Relaxed structures: La2TaNbO8

The amount of P in La2TaNbO8 was varied, by putting it in place of one O atom (site 1 of 4) in cells of 24 and 12 atoms. In each cell the atoms and the lattice relaxed.

P substituting for O (site 1 of 4) in La2TaNbO8 (P2), 6.25% P, spin-polarized, relaxed in r2SCAN (VASP):
24
Lattice="4.8238 0.2412 5.5702 -5.1587 5.6293 -0.0345 -5.6169 -6.0551 -0.1466" pbc="T T T"
Nb -2.7 -1.834 -0.002
Nb -8.167 -2.001 0.075
O -6.61 -0.982 0.444
O -1.573 -0.571 0.733
O -4.074 -2.736 1.247
O -3.986 2.994 1.223
O -6.82 2.45 1.413
O -1.58 2.579 1.501
P -3.936 -5.903 1.823
O -4.125 0.378 1.877
Ta -3.056 1.701 2.64
Ta -3.045 -3.816 2.713
La -5.812 -1.562 2.653
La -0.52 -1.438 2.834
O -1.862 -5.154 3.475
O -1.753 0.607 3.466
O 1.023 2.608 3.94
O -4.298 2.358 3.963
O -2.181 -2.628 4.17
O -1.878 3.296 4.227
O -4.516 -0.748 4.611
O 0.883 -0.53 4.691
La -0.803 -4.389 5.416
La -0.488 1.421 5.423

P substituting for O (site 1 of 4) in La2TaNbO8 (P2), 6.25% P, spin-polarized, relaxed in PBEsol (VASP):
24
Lattice="4.6964 0.1393 5.4219 -5.1734 5.6376 -0.0062 -5.5088 -5.9503 -0.0015" pbc="T T T"
Nb -2.684 -1.876 0.024
Nb -8.142 -1.964 0.121
O -6.617 -0.891 0.518
O -1.523 -0.604 0.708
O -4.104 -2.71 1.339
O -4.03 2.993 1.266
O -6.853 2.478 1.443
O -1.621 2.56 1.443
P -3.801 -5.868 1.936
O -4.161 0.423 1.969
La -5.821 -1.501 2.683
Ta -3.04 1.754 2.673
Ta -3.065 -3.747 2.752
La -0.512 -1.446 2.809
O -1.734 0.586 3.398
O -1.895 -5.158 3.455
O -4.31 2.386 4.035
O 1.019 2.669 4.011
O -1.954 3.214 4.098
O -2.094 -2.636 4.176
O -4.584 -0.685 4.608
O 0.764 -0.588 4.711
La -0.821 -4.41 5.412
La -0.58 1.353 5.386

P substituting for O (site 1 of 4) in La2TaNbO8 (P2), 12.5% P, spin-polarized, relaxed in r2SCAN (VASP):
12
Lattice="-5.4107 -0.4819 -0.1828 0.4702 0.0218 -5.4976 -0.5127 -6.0099 -0.0388" pbc="T T T"
Nb -2.501 -1.922 -5.353
O -1.06 -0.713 -5.018
O -3.813 -3.142 -4.35
O -1.351 -3.275 -4.056
P -3.647 -6.277 -3.557
Ta -2.703 -4.056 -2.806
La -0.226 -1.462 -2.697
O -1.354 -5.23 -2.124
O -4.276 -3.811 -1.755
O -1.87 -2.8 -1.335
O -4.193 -1.115 -0.974
La -5.725 -5.015 -0.292

P substituting for O (site 1 of 4) in La2TaNbO8 (P2), 12.5% P, spin-polarized, relaxed in PBEsol (VASP):
12
Lattice="-5.3774 -0.4651 -0.1708 0.4781 0.022 -5.4604 -0.4975 -5.9353 -0.0359" pbc="T T T"
Nb -2.479 -1.899 -5.312
O -1.049 -0.672 -4.961
O -3.794 -3.12 -4.326
O -1.326 -3.237 -4.038
P -3.105 -0.291 -3.468
Ta -2.678 -3.993 -2.778
La -0.217 -1.445 -2.69
O -1.33 -5.171 -2.1
O -4.244 -3.738 -1.719
O -1.828 -2.753 -1.318
O -4.154 -1.069 -0.988
La -5.679 -4.948 -0.269
